Computed properties of LiAlNbP3 (Ama2)

This crystal was modelled from LiAlVP3 (Ama2; itself made from LiTi2N3 by substitution) by replacing V by Nb.

The DFT code relaxed the cell in PBEsol, with the DFT code's soft PAW datasets, plane waves to 420 eV, Gaussian smearing of 0.1 eV. A copy was also relaxed with the machine-learned potential PET-MAD-S 1.6.

Computing times, on virtual CPUs of a shared Intel Xeon (Granite Rapids) server
Method | k-points | One run
PBEsol | 7×5×5 | 79 s on 1 CPU
PET-MAD-S 1.6 | n/a | under 1 s on 1 CPU
One run is the wall time to compute the 12-atom cell from scratch, at fixed geometry with those k-points, plus any analysis of its bands, orbitals and charges, which differs between methods.

A machine-learned potential finds that this structure, once disturbed, distorts and gains at least 22 meV per atom. The density of states is a broadened average over interpolated bands, and can be 20% or more from the value at the Fermi level itself. The formation energy's elemental references include orthorhombic P. A review of the runs doubts the density of states, as the average over energy may be far from the value at the Fermi level itself, and can even change the other way.

The crystal is orthorhombic, Ama2 (No. 40), with a = 4.999 Å, b = 6.969 Å, c = 13.080 Å. Its sites are Li 4b (3/4, 0.207, 0.4963); Al 4b (1/4, 0.314, 0.3453); P 4b (1/4, 0.184, 0.1745), 4b (1/4, 0.153, 0.8202), 4b (1/4, 0.156, 0.5047); Nb 4b (3/4, 0.166, 0.1590).

Property | Method and value
Formation energy (eV/atom) | PBEsol gives −0.336, PET-MAD-S 1.6 gives −0.456
Volume per atom (Å³) | PBEsol gives 18.99, PET-MAD-S 1.6 gives 20.01
Bulk modulus (GPa) | PET-MAD-S 1.6 gives 57
Density of states within 0.4 eV of E_F (states/eV per atom) | PBEsol gives 0.33

It has no band gap in PBEsol, and the states at the Fermi level are mainly P p and Nb d.

At 0 K, PET-MAD-S 1.6 finds no imaginary vibration in a supercell of 24 atoms.